Hf2Au2CuZnAl2 (P-4m2)

Hf2Au2CuZnAl2 was derived from Sc2Au2CuZnAl2 (P-4m2) by replacing Sc by Hf.

Our DFT code relaxed the cell in r2SCAN, with our DFT code's soft PAW datasets, plane waves to 500 eV, Gaussian smearing of 0.1 eV. A copy was also relaxed with PBEsol (our DFT code), the machine-learned potential PET-MAD-S 1.6 and GAM (VASP).

Computing times, on virtual CPUs of a shared AMD EPYC server
Method | k-points | One run
r2SCAN (our DFT code) | 9×9×6 | 1.8 min on 1 CPU
r2SCAN (VASP) | 9×9×6 | not given
PBEsol (our DFT code) | 9×9×6 | 66 s on 1 CPU
GAM (VASP) | 9×9×6 | not given
r2SCAN+SOC (our DFT code) | 9×9×6 | 3.1 min on 6 CPUs
HSE06 (our DFT code) | 7×7×5 | 62 s on 6 CPUs
HSE12 (our DFT code) | 7×7×5 | 67 s on 6 CPUs
PET-MAD-S 1.6 | n/a | under 1 s on 1 CPU
One run is the wall time to compute the 8-atom cell from scratch, at fixed geometry with those k-points, plus any analysis of its bands, orbitals and charges, which differs between methods.

GAM is a nonseparable gradient functional of the Minnesota family, made for molecules, including those with transition metals. The density of states is a broadened average over interpolated bands, and can be 20% or more from the value at the Fermi level itself.

The crystal is tetragonal (P-4m2). Its primitive cell in POSCAR format:
Hf2Au2CuZnAl2
1.0
4.5743 0 0
0 4.5743 0
0 0 6.378
Al Hf Cu Zn Au
2 2 1 1 2
Direct
0 0.5 0.7572
0.5 0 0.2428
0 0.5 0.2478
0.5 0 0.7522
0 0 0
0.5 0.5 0.5
0.5 0.5 0
0 0 0.5

Property | Method and value
Formation energy (eV/atom) | r2SCAN gives −0.363, PBEsol gives −0.369, PET-MAD-S 1.6 gives −0.363, GAM gives −0.145
Volume per atom (Å³) | r2SCAN gives 16.68, PBEsol gives 16.47, PET-MAD-S 1.6 gives 16.63, GAM gives 17.19
Bulk modulus (GPa) | PBEsol gives 144
Density of states at E_F (states/eV per atom) | r2SCAN gives 0.32, PBEsol gives 0.34, GAM gives 0.38
Shear modulus (GPa) | PBEsol gives 31
Debye temperature from elasticity (K) | PBEsol gives 216
Highest phonon at Γ (cm⁻¹) | PBEsol gives 251, PET-MAD-S 1.6 gives 257

It has no band gap in r2SCAN. It has none in HSE06 or HSE12 either.

At 0 K, PBEsol finds an imaginary vibration in a supercell of 144 atoms, which may only come from too few k-points.